PdPt3Zn4 (P4/mmm)

This crystal was built from NiAu3Zn4 (P4/mmm) by replacing Ni by Pd, then replacing Au by Pt.

The geometry is from r2SCAN (500 eV cutoff) under symmetry constraints. Values from the hybrid HSE06, PBEsol and the machine-learned potential PET-OMAD-S follow a separate relaxation.

Computing times, on virtual CPUs of a shared AMD EPYC server
Method | k-points | One run
r2SCAN | 11×11×3 | 39 s on 1 CPU
PBEsol | 11×11×3 | 28 s on 1 CPU
r2SCAN+D3(BJ)-ATM+SOC | 11×11×3 | 70 s on 1 CPU
HSE06 | 9×9×3 | 35 s on 4 CPUs
HISS | 9×9×3 | 41 s on 4 CPUs
PET-OMAD-S | n/a | under 1 s on 1 CPU
One run is the wall time to compute the 8-atom cell from scratch, at fixed geometry with those k-points, plus any analysis of its bands, orbitals and charges, which differs between methods.

HSE06 tends to make a metal's bands too wide and its moments too large, so a GGA is often nearer to measurement. The density of states is a broadened average over interpolated bands, and can be 20% or more from the value at the Fermi level itself.

The crystal is tetragonal (P4/mmm). Its primitive cell in POSCAR format:
PdPt3Zn4
1.0
2.8717 0 0
0 2.8717 0
0 0 13.6658
Pd Zn Pt
1 4 3
Direct
0 0 0
0.5 0.5 0.1236
0.5 0.5 0.8764
0.5 0.5 0.3743
0.5 0.5 0.6257
0 0 0.5
0 0 0.2479
0 0 0.7521

Formation energy (eV/atom): r2SCAN gives −0.623, HSE06 gives −0.731, PBEsol gives −0.572, PET-OMAD-S gives −0.577
Volume per atom (Å³): r2SCAN gives 14.09, HSE06 gives 14.24, PBEsol gives 13.89, PET-OMAD-S gives 13.88
Bulk modulus (GPa): PBEsol gives 194, PET-OMAD-S gives 177
Density of states at E_F (states/eV per atom): r2SCAN gives 0.19, HSE06 gives 0.16, PBEsol gives 0.20
Shear modulus (GPa): PBEsol gives 68, PET-OMAD-S gives 66
Debye temperature from elasticity (K): PBEsol gives 304, PET-OMAD-S gives 299
Highest phonon at Γ (cm⁻¹): r2SCAN gives 216, HSE06 gives 213, PBEsol gives 221, PET-OMAD-S gives 215

It has no band gap in r2SCAN. It has none in HSE06 or HISS either.

At 0 K, r2SCAN finds no imaginary vibration at the zone centre.